Relaxed structures: BaUSi2O8

One point defect at a time was put into BaUSi2O8: O vacancy (site 2 of 5); O vacancy (site 3 of 5); H interstitial. The perfect cell has 24 atoms. In each cell the atoms and the lattice relaxed.

A neutral O vacancy (site 2 of 5) in BaUSi2O8 (Cmcm), 24-atom cell, spin-polarized, relaxed in PBEsol:
23
Lattice="-5.6429 0 0 0 0 -7.6394 -2.8215 -8.3471 0" pbc="T T T"
O -5.643 -0.044 -7.481
O -4.325 -2.378 -7.405
O -1.318 -2.378 -7.405
Si -2.821 -6.793 -7.31
O -2.821 -6.473 -5.73
Ba -5.643 -4.703 -5.73
O -2.821 -3.905 -5.73
U -2.821 -2.045 -5.73
O -2.821 -0.221 -5.73
Si -2.821 -6.793 -4.149
O -4.325 -2.378 -4.054
O -1.318 -2.378 -4.054
O -5.643 -0.044 -3.978
O -7.15 -6.08 -3.501
O -4.136 -6.08 -3.501
Si -5.643 -1.603 -3.522
U -5.643 -6.205 -1.91
O -5.643 -4.301 -1.91
Ba -2.821 -3.583 -1.91
O -5.643 -1.535 -1.91
O -7.15 -6.08 -0.319
O -4.136 -6.08 -0.319
Si -5.643 -1.603 -0.298

A neutral O vacancy (site 3 of 5) in BaUSi2O8 (Cmcm), 24-atom cell, spin-polarized, relaxed in PBEsol:
23
Lattice="-5.7337 0 0 0 0 -7.5236 -2.8669 -7.6567 0" pbc="T T T"
Si -2.867 -6.067 -7.273
O -4.421 -2.156 -7.199
O -1.313 -2.156 -7.199
O -5.734 -7.6 -5.643
O -2.867 -6.231 -5.643
Ba -5.734 -4.39 -5.643
O -2.867 -3.653 -5.643
U -2.867 -1.791 -5.643
O -4.421 -2.156 -4.087
O -1.313 -2.156 -4.087
Si -2.867 -6.067 -4.013
O -2.867 -7.563 -3.379
O -7.244 -5.346 -3.433
O -4.224 -5.346 -3.433
Si -5.734 -1.512 -3.416
U -5.734 -6.073 -1.881
Ba -2.867 -3.029 -1.881
O -5.734 -2.101 -1.881
O -2.867 -0.319 -1.881
O -2.867 -7.563 -0.383
O -7.244 -5.346 -0.329
O -4.224 -5.346 -0.329
Si -5.734 -1.512 -0.346

A neutral H interstitial in BaUSi2O8 (Cmcm), 24-atom cell, spin-polarized, relaxed in PBEsol:
25
Lattice="-5.6131 0 0 0 0 -7.7013 -2.8065 -8.2551 0" pbc="T T T"
O -5.613 -0.022 -7.598
Si -2.807 -6.678 -7.379
O -4.294 -2.34 -7.442
O -1.319 -2.34 -7.442
O -2.807 -6.453 -5.776
Ba -5.613 -4.86 -5.776
O -2.807 -3.869 -5.776
U -2.807 -2.037 -5.776
O -2.807 -0.227 -5.776
Si -2.807 -6.678 -4.173
O -4.294 -2.34 -4.11
O -1.319 -2.34 -4.11
O -5.613 -0.022 -3.954
O -7.091 -5.929 -3.602
O -4.136 -5.929 -3.602
Si -5.613 -1.581 -3.543
O -5.613 -8.032 -1.925
H -2.807 -7.073 -1.925
U -5.613 -6.218 -1.925
O -5.613 -4.375 -1.925
Ba -2.807 -3.394 -1.925
O -5.613 -1.685 -1.925
Si -5.613 -1.581 -0.308
O -7.091 -5.929 -0.248
O -4.136 -5.929 -0.248
